Monoclinic Y3Pd2Zn4 from first principles

The starting structure is a calculated one from the Alexandria database (agm005601718).

Method
Structure relaxed by r2SCAN in the program VASP. Relaxed separately: PBEsol (VASP) and the machine-learned potential PET-OMAD-S.

Computing times, on virtual CPUs of a shared Intel Xeon server
Method | k-points | One run
r2SCAN (VASP) | 8×8×4 | not given
r2SCAN (GPAW) | 8×8×4 | 20 min on 8 CPUs
PBEsol (VASP) | 8×8×4 | not given
MS-B86bl (VASP) | 8×8×4 | not given
PET-OMAD-S | n/a | under 1 s on 1 CPU
One run is the wall time to compute the 9-atom cell from scratch, at fixed geometry with those k-points, plus any analysis of its bands, orbitals and charges, which differs between methods.

A machine-learned potential finds that this structure, once disturbed, distorts and gains at least 9 meV per atom. The density of states is a broadened average over interpolated bands, and can be 20% or more from the value at the Fermi level itself.

Properties
Method | Formation energy (eV/atom) | Volume per atom (Å³) | Bulk modulus (GPa) | Density of states at E_F (states/eV per atom)
r2SCAN | −0.636 | 19.88 | n/a | 0.64
PBEsol | −0.591 | 19.09 | n/a | 0.64
PET-OMAD-S | −0.603 | 19.04 | 79 | n/a

It has no band gap in r2SCAN.

Stability
At 0 K, PET-OMAD-S finds it unstable, with imaginary vibration in a supercell of 72 atoms (down to 32i cm⁻¹).

Structure
The crystal is monoclinic (C2/m). Its primitive cell in extended XYZ format, in Å:
9
Lattice="5.2908 -2.1955 0.0541 5.2908 2.1955 0.0541 -3.4555 0 7.6669" pbc="T T T"
Zn -0.916 0 2.887
Zn 8.042 0 4.888
Zn -0.315 0 7.313
Zn 7.441 0 0.462
Y 0 0 0
Y 2.193 0 2.7
Y 4.933 0 5.075
Pd 1.714 0 5.674
Pd 5.412 0 2.101